Relaxed structures: Sr2Pd4Sn3As

In Sr2Pd4Sn3As, one Pd atom in 16 (site 3 of 3) was replaced by Ni, Ag or Au. All runs used one cell of 40 atoms, in which the atoms and the lattice relaxed.

Sr2Pd4Sn3As (P-4m2), relaxed in r2SCAN:
{"group": "P-4m2", "cell": {"a": 4.658, "c": 10.448}, "sites": [["As", "1d", 0, 0, 0.5], ["Pd", "1a", 0, 0, 0], ["Pd", "1b", 0.5, 0.5, 0], ["Pd", "2g", 0, 0.5, 0.621], ["Sn", "1c", 0.5, 0.5, 0.5], ["Sn", "2g", 0, 0.5, 0.8767], ["Sr", "2g", 0, 0.5, 0.2548]]}

Sr2Pd4Sn3As (P-4m2), relaxed in PBEsol:
{"group": "P-4m2", "cell": {"a": 4.607, "c": 10.411}, "sites": [["As", "1d", 0, 0, 0.5], ["Pd", "1a", 0, 0, 0], ["Pd", "1b", 0.5, 0.5, 0], ["Pd", "2g", 0, 0.5, 0.6214], ["Sn", "1c", 0.5, 0.5, 0.5], ["Sn", "2g", 0, 0.5, 0.875], ["Sr", "2g", 0, 0.5, 0.2541]]}

Ni substituting for Pd (site 3 of 3) in Sr2Pd4Sn3As (P-4m2), 1 in 16, relaxed in r2SCAN:
40
Lattice="0 9.285 0 -9.2962 0 0 4.6481 4.6425 10.4147" pbc="T T T"
Pd -6.967 2.321 0.018
Pd -2.329 2.321 0.018
Pd 0 4.651 0.014
Pd 0 9.277 0.014
Sn -6.962 4.659 1.287
Sn -2.334 4.659 1.287
Sn -6.962 9.268 1.287
Sn -2.334 9.268 1.287
Sr 0 2.321 2.632
Sr -4.648 2.321 2.696
Sr -4.648 6.964 2.652
Sr 0 6.964 2.666
Pd -6.979 4.629 3.959
Pd -2.318 4.629 3.959
Pd -6.979 9.298 3.959
Pd -2.318 9.298 3.959
As -4.648 4.652 5.215
Sn -2.318 6.964 5.207
Sn 2.318 6.964 5.207
As -4.648 9.275 5.215
As 0 4.526 5.266
As 0 9.401 5.266
Sn -2.262 11.606 5.254
Sn 2.262 11.606 5.254
Pd -4.648 11.606 6.447
Ni 0 11.606 6.38
Pd -4.648 6.964 6.471
Pd 0 6.964 6.477
Sr -2.336 4.654 7.766
Sr 2.336 4.654 7.766
Sr -2.336 9.273 7.766
Sr 2.336 9.273 7.766
Sn 0 11.606 8.954
Sn -4.648 6.964 9.145
Sn -4.648 11.606 9.129
Sn 0 6.964 9.151
Pd 0 9.338 10.38
Pd -2.275 11.606 10.367
Pd 2.275 11.606 10.367
Pd 0 13.875 10.38

Ni substituting for Pd (site 3 of 3) in Sr2Pd4Sn3As (P-4m2), 1 in 16, relaxed in PBEsol:
40
Lattice="0 9.1822 0 -9.1961 0 0 4.598 4.5911 10.3718" pbc="T T T"
Pd -6.896 2.296 0.017
Pd -2.3 2.296 0.017
Pd 0 4.596 0.014
Pd 0 9.177 0.014
Sn -6.885 4.607 1.297
Sn -2.311 4.607 1.297
Sn -6.885 9.166 1.297
Sn -2.311 9.166 1.297
Sr 0 2.296 2.622
Sr -4.598 6.887 2.64
Sr 0 6.887 2.646
Sr -4.598 2.296 2.672
Pd -6.905 4.577 3.938
Pd -2.291 4.577 3.938
Pd -6.905 9.197 3.938
Pd -2.291 9.197 3.938
As 0 4.494 5.243
As -4.598 4.596 5.19
Sn -2.29 6.887 5.184
Sn 2.29 6.887 5.184
As -4.598 9.177 5.19
As 0 9.279 5.243
Sn -2.244 11.478 5.238
Sn 2.244 11.478 5.238
Pd -4.598 6.887 6.444
Pd -4.598 11.478 6.433
Ni 0 11.478 6.358
Pd 0 6.887 6.459
Sr -2.31 4.603 7.739
Sr 2.31 4.603 7.739
Sr -2.31 9.17 7.739
Sr 2.31 9.17 7.739
Sn 0 11.478 8.896
Sn -4.598 6.887 9.085
Sn 0 6.887 9.101
Sn -4.598 11.478 9.081
Pd 0 9.239 10.336
Pd -2.247 11.478 10.326
Pd 2.247 11.478 10.326
Pd 0 13.716 10.336

Ag substituting for Pd (site 3 of 3) in Sr2Pd4Sn3As (P-4m2), 1 in 16, relaxed in r2SCAN:
40
Lattice="0 9.341 0 -9.3126 0 0 4.6563 4.6705 10.5049" pbc="T T T"
Pd -4.656 0.062 0.023
Pd -4.656 4.608 0.023
Pd -7.052 7.006 0.039
Pd -2.261 7.006 0.039
Sn -6.989 4.665 1.294
Sn -2.324 4.665 1.294
Sn -6.989 9.347 1.294
Sn -2.324 9.347 1.294
Sr 0 2.335 2.649
Sr -4.656 2.335 2.654
Sr -4.656 7.006 2.688
Sr 0 7.006 2.652
Pd -6.981 4.671 3.972
Pd -2.332 4.671 3.972
Pd -6.981 9.34 3.972
Pd -2.332 9.34 3.972
Sn -6.97 2.335 5.23
Sn -2.342 2.335 5.23
As -4.656 4.65 5.233
As 0 4.741 5.193
Sn -2.321 7.006 5.237
Sn 2.321 7.006 5.237
As 0 9.27 5.193
As -4.656 9.361 5.233
Pd -4.656 7.006 6.508
Pd 0 7.006 6.528
Pd -4.656 11.676 6.514
Ag 0 11.676 6.7
Sr -2.336 4.674 7.825
Sr 2.336 4.674 7.825
Sr -2.336 9.337 7.825
Sr 2.336 9.337 7.825
Sn -4.656 7.006 9.189
Sn 0 7.006 9.189
Sn -4.656 11.676 9.182
Sn 0 11.676 9.41
Pd -4.656 4.677 10.484
Pd -2.337 7.006 10.497
Pd 2.337 7.006 10.497
Pd -4.656 9.334 10.484

Ag substituting for Pd (site 3 of 3) in Sr2Pd4Sn3As (P-4m2), 1 in 16, relaxed in PBEsol:
40
Lattice="0 9.2415 0 -9.2029 0 0 4.6014 4.6207 10.4664" pbc="T T T"
Pd -4.601 0.065 0.022
Pd -4.601 4.556 0.022
Pd -6.973 6.931 0.038
Pd -2.23 6.931 0.038
Sn -6.906 4.616 1.308
Sn -2.297 4.616 1.308
Sn -6.906 9.246 1.308
Sn -2.297 9.246 1.308
Sr -4.601 2.31 2.647
Sr 0 2.31 2.624
Sr 0 6.931 2.64
Sr -4.601 6.931 2.666
Pd -6.9 4.62 3.953
Pd -2.302 4.62 3.953
Pd -6.9 9.242 3.953
Pd -2.302 9.242 3.953
Sn -6.904 2.31 5.212
Sn -2.299 2.31 5.212
As -4.601 4.607 5.216
As 0 4.682 5.182
Sn -6.903 6.931 5.215
Sn -2.3 6.931 5.215
As 0 9.18 5.182
As -4.601 9.255 5.216
Pd -4.601 6.931 6.497
Pd 0 6.931 6.5
Pd -4.601 11.552 6.48
Ag 0 11.552 6.68
Sr -2.308 4.625 7.804
Sr 2.308 4.625 7.804
Sr -2.308 9.238 7.804
Sr 2.308 9.238 7.804
Sn -4.601 6.931 9.145
Sn 0 6.931 9.132
Sn -4.601 11.552 9.119
Sn 0 11.552 9.358
Pd -4.601 4.621 10.443
Pd -4.601 9.241 10.443
Pd -2.304 6.931 10.462
Pd 2.304 6.931 10.462

Au substituting for Pd (site 3 of 3) in Sr2Pd4Sn3As (P-4m2), 1 in 16, relaxed in r2SCAN:
40
Lattice="0 9.3497 0 -9.2992 0 0 4.6496 4.6749 10.4988" pbc="T T T"
Pd -4.65 0.066 0.026
Pd -4.65 4.609 0.026
Pd -7.054 7.012 0.04
Pd -2.245 7.012 0.04
Sn -6.981 4.668 1.293
Sn -2.318 4.668 1.293
Sn -6.981 9.356 1.293
Sn -2.318 9.356 1.293
Sr 0 2.337 2.641
Sr 0 7.012 2.636
Sr -4.65 2.337 2.667
Sr -4.65 7.012 2.688
Pd -6.98 4.674 3.973
Pd -2.319 4.674 3.973
Pd -6.98 9.351 3.973
Pd -2.319 9.351 3.973
Sn -2.309 2.337 5.23
Sn 2.309 2.337 5.23
As -4.65 4.658 5.232
As 0 4.758 5.186
Sn -2.315 7.012 5.234
Sn 2.315 7.012 5.234
As 0 9.267 5.186
As -4.65 9.366 5.232
Pd -4.65 7.012 6.495
Pd 0 7.012 6.533
Pd -4.65 11.687 6.483
Au 0 11.687 6.739
Sr -2.31 4.666 7.818
Sr 2.31 4.666 7.818
Sr -2.31 9.359 7.818
Sr 2.31 9.359 7.818
Sn -4.65 7.012 9.172
Sn 0 7.012 9.192
Sn -4.65 11.687 9.155
Sn 0 11.687 9.424
Pd -4.65 4.679 10.466
Pd -2.341 7.012 10.494
Pd 2.341 7.012 10.494
Pd -4.65 9.345 10.466

Au substituting for Pd (site 3 of 3) in Sr2Pd4Sn3As (P-4m2), 1 in 16, relaxed in PBEsol:
40
Lattice="0 9.2478 0 -9.1962 0 0 4.5981 4.6239 10.4597" pbc="T T T"
Pd -4.598 0.07 0.025
Pd -4.598 4.554 0.025
Pd -6.978 6.936 0.038
Pd -2.218 6.936 0.038
Sn -6.904 4.619 1.306
Sn -2.292 4.619 1.306
Sn -6.904 9.253 1.306
Sn -2.292 9.253 1.306
Sr 0 2.312 2.621
Sr 0 6.936 2.626
Sr -4.598 2.312 2.653
Sr -4.598 6.936 2.665
Pd -6.902 4.623 3.954
Pd -2.294 4.623 3.954
Pd -6.902 9.249 3.954
Pd -2.294 9.249 3.954
Sn -2.282 2.312 5.208
Sn 2.282 2.312 5.208
As -4.598 4.613 5.215
As 0 4.695 5.176
Sn -6.9 6.936 5.213
Sn -2.296 6.936 5.213
As 0 9.177 5.176
As -4.598 9.259 5.215
Pd -4.598 6.936 6.484
Pd 0 6.936 6.503
Pd -4.598 11.56 6.459
Au 0 11.56 6.704
Sr -2.287 4.616 7.797
Sr 2.287 4.616 7.797
Sr -2.287 9.256 7.797
Sr 2.287 9.256 7.797
Sn -4.598 6.936 9.129
Sn 0 6.936 9.132
Sn -4.598 11.56 9.099
Sn 0 11.56 9.37
Pd -4.598 4.624 10.428
Pd -4.598 9.248 10.428
Pd -2.309 6.936 10.456
Pd 2.309 6.936 10.456
